Relaxed structures: Co2PtNi

One point defect at a time was put into Co2PtNi: Pt-on-Co antisite; Pt vacancy; Ni-on-Pt antisite. The perfect cell has 36 atoms. Its lattice was held, and the atoms relaxed.

A neutral Pt-on-Co antisite in Co2PtNi (I4/mmm), 36-atom cell, spin-polarized, relaxed in r2SCAN:
{"group": "I-4m2", "cell": {"a": 10.776, "c": 7.464}, "sites": [["Co", "2c", 0, 0.5, 0.25], ["Co", "8h", 0.1675, 0.3325, 0.25], ["Co", "8h", 0.1699, 0.3301, 0.75], ["Co", "8i", 0, 0.1656, 0.2491], ["Co", "8i", 0, 0.1659, 0.7498], ["Ni", "2a", 0, 0, 0], ["Ni", "8g", 0.1667, 0.1667, 0.5], ["Ni", "8i", 0, 0.3328, 0.0045], ["Pt", "2b", 0, 0, 0.5], ["Pt", "2d", 0, 0.5, 0.75], ["Pt", "8g", 0.1663, 0.1663, 0], ["Pt", "8i", 0, 0.3295, 0.4944]]}

A neutral Pt-on-Co antisite in Co2PtNi (I4/mmm), 36-atom cell, spin-polarized, relaxed in PBEsol:
{"group": "I-4m2", "cell": {"a": 10.734, "c": 7.32}, "sites": [["Co", "2b", 0, 0, 0.5], ["Co", "8g", 0.1676, 0.1676, 0.5], ["Co", "8g", 0.1698, 0.1698, 0], ["Co", "8i", 0, 0.3331, 0], ["Co", "8i", 0, 0.3347, 0.4989], ["Ni", "2c", 0, 0.5, 0.25], ["Ni", "8h", 0.1666, 0.3334, 0.75], ["Ni", "8i", 0, 0.1677, 0.2558], ["Pt", "2a", 0, 0, 0], ["Pt", "2d", 0, 0.5, 0.75], ["Pt", "8h", 0.1663, 0.3337, 0.25], ["Pt", "8i", 0, 0.1708, 0.7437]]}

A neutral Pt vacancy in Co2PtNi (I4/mmm), 36-atom cell, spin-polarized, relaxed in r2SCAN:
{"group": "I4/mmm", "cell": {"a": 10.776, "c": 7.464}, "sites": [["Co", "4d", 0, 0.5, 0.25], ["Co", "16k", 0.167, 0.333, 0.25], ["Co", "16n", 0, 0.1625, 0.2556], ["Ni", "2a", 0, 0, 0], ["Ni", "8h", 0.1615, 0.1615, 0.5], ["Ni", "8i", 0, 0.333, 0], ["Pt", "8h", 0.1668, 0.1668, 0], ["Pt", "8j", 0, 0.3324, 0.5]]}

A neutral Pt vacancy in Co2PtNi (I4/mmm), 36-atom cell, spin-polarized, relaxed in PBEsol:
{"group": "I4/mmm", "cell": {"a": 10.734, "c": 7.32}, "sites": [["Co", "4d", 0, 0.5, 0.25], ["Co", "16k", 0.1672, 0.3328, 0.25], ["Co", "16n", 0, 0.1607, 0.2561], ["Ni", "2a", 0, 0, 0], ["Ni", "8h", 0.1627, 0.1627, 0.5], ["Ni", "8i", 0, 0.3323, 0], ["Pt", "8h", 0.1671, 0.1671, 0], ["Pt", "8j", 0, 0.3314, 0.5]]}

A neutral Ni-on-Pt antisite in Co2PtNi (I4/mmm), 36-atom cell, spin-polarized, relaxed in r2SCAN:
{"group": "I4/mmm", "cell": {"a": 10.776, "c": 7.464}, "sites": [["Co", "4d", 0, 0.5, 0.25], ["Co", "16k", 0.1669, 0.3331, 0.25], ["Co", "16n", 0, 0.1622, 0.2541], ["Ni", "2a", 0, 0, 0], ["Ni", "2b", 0, 0, 0.5], ["Ni", "8h", 0.163, 0.163, 0.5], ["Ni", "8i", 0, 0.3332, 0], ["Pt", "8h", 0.167, 0.167, 0], ["Pt", "8j", 0, 0.3326, 0.5]]}

A neutral Ni-on-Pt antisite in Co2PtNi (I4/mmm), 36-atom cell, spin-polarized, relaxed in PBEsol:
{"group": "I4/mmm", "cell": {"a": 10.734, "c": 7.32}, "sites": [["Co", "4d", 0, 0.5, 0.25], ["Co", "16k", 0.167, 0.333, 0.25], ["Co", "16n", 0, 0.1625, 0.2542], ["Ni", "2a", 0, 0, 0], ["Ni", "2b", 0, 0, 0.5], ["Ni", "8h", 0.1635, 0.1635, 0.5], ["Ni", "8i", 0, 0.333, 0], ["Pt", "8h", 0.167, 0.167, 0], ["Pt", "8j", 0, 0.3326, 0.5]]}
